Relaxed structures: TaN

In TaN, one Ta atom in 18 (3-fold site) was replaced by Ce or Er. All runs used one cell of 36 atoms, in which the atoms and the lattice relaxed.

Ce substituting for Ta (3-fold site) in TaN (P-62m), 1 in 18, relaxed in r2SCAN:
{"group": "R3m", "cell": {"a": 9.068, "c": 17.518}, "sites": [["Ce", "3a", 0, 0, 0], ["N", "9b", 0.1929, 0.3858, 0.6668], ["N", "9b", 0.2013, 0.4026, 0.9999], ["N", "9b", 0.2024, 0.4047, 0.3333], ["N", "9b", 0.2029, 0.4057, 0.5004], ["N", "9b", 0.2029, 0.4057, 0.8335], ["N", "9b", 0.2033, 0.4066, 0.1661], ["Ta", "3a", 0, 0, 0.1701], ["Ta", "3a", 0, 0, 0.3331], ["Ta", "3a", 0, 0, 0.4998], ["Ta", "3a", 0, 0, 0.6669], ["Ta", "3a", 0, 0, 0.83], ["Ta", "18c", 0.0028, 0.334, 0.2498], ["Ta", "18c", 0.0028, 0.3336, 0.4168]]}

Ce substituting for Ta (3-fold site) in TaN (P-62m), 1 in 18, relaxed in PBEsol:
{"group": "R3m", "cell": {"a": 9.027, "c": 17.433}, "sites": [["Ce", "3a", 0, 0, 0], ["N", "9b", 0.1927, 0.3853, 0.6668], ["N", "9b", 0.2008, 0.4017, 0.9999], ["N", "9b", 0.202, 0.404, 0.3333], ["N", "9b", 0.2025, 0.405, 0.8334], ["N", "9b", 0.2025, 0.4051, 0.5005], ["N", "9b", 0.2029, 0.4059, 0.1661], ["Ta", "3a", 0, 0, 0.17], ["Ta", "3a", 0, 0, 0.3331], ["Ta", "3a", 0, 0, 0.4997], ["Ta", "3a", 0, 0, 0.6669], ["Ta", "3a", 0, 0, 0.8302], ["Ta", "18c", 0.0027, 0.334, 0.2498], ["Ta", "18c", 0.0028, 0.3337, 0.4168]]}

Ce substituting for Ta (3-fold site) in TaN (P-62m), 1 in 18, relaxed in HSE06:
{"group": "R3m", "cell": {"a": 9.031, "c": 17.485}, "sites": [["Ce", "3a", 0, 0, 0.0001], ["N", "9b", 0.1936, 0.3872, 0.6668], ["N", "9b", 0.2012, 0.4023, 0.9999], ["N", "9b", 0.2022, 0.4044, 0.3333], ["N", "9b", 0.2025, 0.4051, 0.5003], ["N", "9b", 0.2026, 0.4052, 0.8336], ["N", "9b", 0.203, 0.406, 0.1661], ["Ta", "3a", 0, 0, 0.1699], ["Ta", "3a", 0, 0, 0.3331], ["Ta", "3a", 0, 0, 0.4999], ["Ta", "3a", 0, 0, 0.6668], ["Ta", "3a", 0, 0, 0.8302], ["Ta", "18c", 0.0024, 0.3339, 0.2498], ["Ta", "18c", 0.0026, 0.3335, 0.4168]]}
